AlGaSi2O6 (P31m)

This crystal was modelled from GaSiO3 (P-31m) by replacing 50% of the Ga by Al in an ordered pattern.

How was it computed?
Structure relaxed by HSE06 in the program VASP. Relaxed separately: r2SCAN (VASP).

Computing times, on virtual CPUs of a shared Intel Xeon server
Method | k-points | One run
HSE06 (VASP) | 4×4×3 | 5.6 min on 6 CPUs
r2SCAN (VASP) | 7×7×5 | 2.3 min on 1 CPU
TASK (VASP) | 7×7×5 | 1.7 min on 1 CPU
LAK (VASP) | 7×7×5 | 3.1 min on 1 CPU
M06-2X (VASP) | 4×4×3 | 2.9 min on 6 CPUs
RPA@r2SCAN (VASP) | n/a | 49 min on 16 CPUs
One run is the wall time to compute the 10-atom cell from scratch, at fixed geometry with those k-points, plus any analysis of its bands, orbitals and charges, which differs between methods. Semilocal runs correct the energies, forces and stresses of HSE06 (VASP) for a coarse k-mesh, and a single run's time leaves them out. The RPA's time for a cell covers about twenty starts of its program, on the primitive cell and several k-meshes, which count as one run.

The HSE06 k-mesh is coarse, which can put its gap about 0.05 eV off.

Where are the atoms?
The crystal is trigonal (P31m). Its primitive cell in JSON:
{"lattice_angstrom": [[4.008, 0.0, -2.314], [-4.008, 0.0, -2.314], [0.0, 6.1169, 0.0]], "species": ["O", "O", "O", "O", "O", "O", "Si", "Si", "Al", "Ga"], "fractional": [[0.358, 0.0, 0.164], [0.636, 0.0, 0.8462], [0.0, 0.358, 0.164], [0.0, 0.636, 0.8462], [0.642, 0.642, 0.164], [0.364, 0.364, 0.8462], [0.3333, 0.6667, 0.001], [0.6667, 0.3333, 0.001], [0.0, 0.0, 0.2815], [0.0, 0.0, 0.6859]]}

What does the calculation predict?
Property | HSE06 | r2SCAN
Band gap (eV) | 5.62 | 4.78
Formation energy (eV/atom) | −2.578 | −2.675
Volume per atom (Å³) | 11.35 | 11.37
Harmonic-mean electron mass (m_e) | 1.086 | 1.100

M06-2X typically makes a semiconductor's gap 2.3 eV too wide. The hybrid M06-2X in the program VASP disagrees on the band gap, giving 7.43 eV.

What is known of its stability?
At 0 K, the machine-learned potential MACE-MPA-0 finds no imaginary vibration in a supercell of 80 atoms. Its HSE06 energy of mixing from GaSiO3 and AlSiO3 in the P-31m structure is −18 meV/atom. The RPA's numerical error is about 5 meV per atom in a crystal with a clear gap and 15 in one without, or at times three times that, so it doesn't resolve smaller differences. In RPA@r2SCAN (VASP), at the HSE06 geometry, this crystal's formation energy from the elements is −2.702 eV/atom, and its energy of mixing from GaSiO3 and AlSiO3 in the P-31m structure is −15.9 meV/atom.